Orthorhombic Pt2CoNi3Al6 from first principles

This crystal was built from Ru2CoNi3Al6 (Cmmm; itself made from RuAl by substitution) by replacing Ru by Pt.

Method
The geometry is from PBE (420 eV cutoff) under symmetry constraints. Values from the machine-learned potential PET-OMat-S and r2SCAN follow a separate relaxation.

Computing times, on virtual CPUs of a shared Intel Xeon (Granite Rapids) server
Method | k-points | One run
PBE | 8×8×6 | 85 s on 2 CPUs
r2SCAN | 8×8×6 | 2.9 min on 2 CPUs
PET-OMat-S | n/a | under 1 s on 1 CPU
One run is the wall time to compute the 12-atom cell from scratch, at fixed geometry with those k-points, plus any analysis of its bands, orbitals and charges, which differs between methods.

The density of states is a broadened average over interpolated bands, and can be 20% or more from the value at the Fermi level itself. The properties listed below are for a state with no moment on Co or Ni.

Structure
The crystal is orthorhombic (Cmmm). Its primitive cell in extended XYZ format, in Å:
12
Lattice="2.0869 -6.268 0 2.0869 6.268 0 0 0 5.9406" pbc="T T T"
Al 2.087 -2.026 4.36
Al 0 0 4.368
Al 2.087 2.026 4.36
Al 2.087 -2.026 1.58
Al 0 0 1.573
Al 2.087 2.026 1.58
Co 2.087 0 2.97
Ni 2.087 4.156 2.97
Ni 2.087 -4.156 2.97
Ni 2.087 0 0
Pt 2.087 4.201 0
Pt 2.087 -4.201 0

Properties
Property | PBE | PET-OMat-S | r2SCAN
Formation energy (eV/atom) | −0.729 | −0.733 | −0.746
Volume per atom (Å³) | 12.95 | 12.92 | 12.59
Bulk modulus (GPa) | n/a | 167 | n/a
Density of states within 0.4 eV of E_F (states/eV per atom) | 0.51 | n/a | 0.49

It has no band gap in PBE.

Stability
At 0 K, PET-OMat-S finds no imaginary vibration at the zone centre.